Relaxed structures: CaRuO3

In CaRuO3, one Ca atom in 6 was replaced by Na, Y or In. All runs used one cell of 30 atoms, in which the atoms and the lattice relaxed.

CaRuO3 (P6322), relaxed in r2SCAN:
{"group": "P6_322", "cell": {"a": 5.48, "c": 5.11}, "sites": [["Ca", "2c", "1/3", "2/3", 0.25], ["O", "6g", 0, 0.2799, 0.5], ["Ru", "2b", 0, 0, 0.25]]}

Na substituting for Ca in CaRuO3 (P6322), 1 in 6, relaxed in r2SCAN:
{"group": "R32", "cell": {"a": 9.511, "c": 15.289}, "sites": [["Ca", "6c", 0, 0, 0.3332], ["Ca", "9e", 0, 0.6644, 0.5], ["Na", "3a", 0, 0, 0], ["O", "18f", 0.0874, 0.5154, 0.75], ["O", "18f", 0.0919, 0.2398, 0.7503], ["O", "18f", 0.0937, 0.5212, 0.0831], ["Ru", "9d", 0, 0.3332, 0], ["Ru", "9e", 0, 0.3313, 0.5]]}

Na substituting for Ca in CaRuO3 (P6322), 1 in 6, relaxed in PBEsol:
{"group": "R32", "cell": {"a": 9.458, "c": 15.278}, "sites": [["Ca", "6c", 0, 0, 0.1668], ["Ca", "9d", 0, 0.6638, 0], ["Na", "3b", 0, 0, 0.5], ["O", "18f", 0.0862, 0.5153, 0.2497], ["O", "18f", 0.0909, 0.2392, 0.2506], ["O", "18f", 0.094, 0.5221, 0.5832], ["Ru", "9d", 0, 0.3303, 0], ["Ru", "9e", 0, 0.334, 0.5]]}

Na substituting for Ca in CaRuO3 (P6322), 1 in 6, relaxed in HSE06:
{"group": "R32", "cell": {"a": 9.566, "c": 15.142}, "sites": [["Ca", "6c", 0, 0, 0.3353], ["Ca", "9e", 0, 0.6649, 0.5], ["Na", "3a", 0, 0, 0], ["O", "18f", 0.0874, 0.5103, 0.7525], ["O", "18f", 0.0896, 0.5168, 0.4159], ["O", "18f", 0.0943, 0.2387, 0.4166], ["Ru", "9d", 0, 0.3361, 0], ["Ru", "9e", 0, 0.3314, 0.5]]}

Y substituting for Ca in CaRuO3 (P6322), 1 in 6, relaxed in r2SCAN:
{"group": "R32", "cell": {"a": 9.453, "c": 15.351}, "sites": [["Ca", "6c", 0, 0, 0.1656], ["Ca", "9d", 0, 0.6682, 0], ["O", "18f", 0.0906, 0.2304, 0.5837], ["O", "18f", 0.0912, 0.5185, 0.5835], ["O", "18f", 0.093, 0.521, 0.9158], ["Ru", "9d", 0, 0.3362, 0], ["Ru", "9e", 0, 0.3317, 0.5], ["Y", "3b", 0, 0, 0.5]]}

Y substituting for Ca in CaRuO3 (P6322), 1 in 6, relaxed in PBEsol:
{"group": "R32", "cell": {"a": 9.379, "c": 15.354}, "sites": [["Ca", "6c", 0, 0, 0.166], ["Ca", "9d", 0, 0.669, 0], ["O", "18f", 0.0902, 0.23, 0.5841], ["O", "18f", 0.0915, 0.5179, 0.5833], ["O", "18f", 0.0925, 0.522, 0.9157], ["Ru", "9d", 0, 0.337, 0], ["Ru", "9e", 0, 0.3309, 0.5], ["Y", "3b", 0, 0, 0.5]]}

Y substituting for Ca in CaRuO3 (P6322), 1 in 6, relaxed in HSE06:
{"group": "R32", "cell": {"a": 9.497, "c": 15.168}, "sites": [["Ca", "6c", 0, 0, 0.1639], ["Ca", "9d", 0, 0.6652, 0], ["O", "18f", 0.0871, 0.2379, 0.2504], ["O", "18f", 0.0877, 0.5185, 0.5843], ["O", "18f", 0.092, 0.2308, 0.5827], ["Ru", "9d", 0, 0.3333, 0], ["Ru", "9e", 0, 0.332, 0.5], ["Y", "3b", 0, 0, 0.5]]}

In substituting for Ca in CaRuO3 (P6322), 1 in 6, relaxed in r2SCAN:
{"group": "R32", "cell": {"a": 9.427, "c": 15.267}, "sites": [["Ca", "6c", 0, 0, 0.3368], ["Ca", "9e", 0, 0.6666, 0.5], ["In", "3a", 0, 0, 0], ["O", "18f", 0.0887, 0.519, 0.0845], ["O", "18f", 0.0898, 0.2274, 0.0805], ["O", "18f", 0.0932, 0.2379, 0.7485], ["Ru", "9d", 0, 0.3328, 0], ["Ru", "9e", 0, 0.3389, 0.5]]}

In substituting for Ca in CaRuO3 (P6322), 1 in 6, relaxed in PBEsol:
{"group": "R32", "cell": {"a": 9.373, "c": 15.265}, "sites": [["Ca", "6c", 0, 0, 0.1634], ["Ca", "9d", 0, 0.6664, 0], ["In", "3b", 0, 0, 0.5], ["O", "18f", 0.0892, 0.5196, 0.5845], ["O", "18f", 0.0907, 0.2301, 0.5805], ["O", "18f", 0.093, 0.2375, 0.2488], ["Ru", "9d", 0, 0.3386, 0], ["Ru", "9e", 0, 0.3341, 0.5]]}
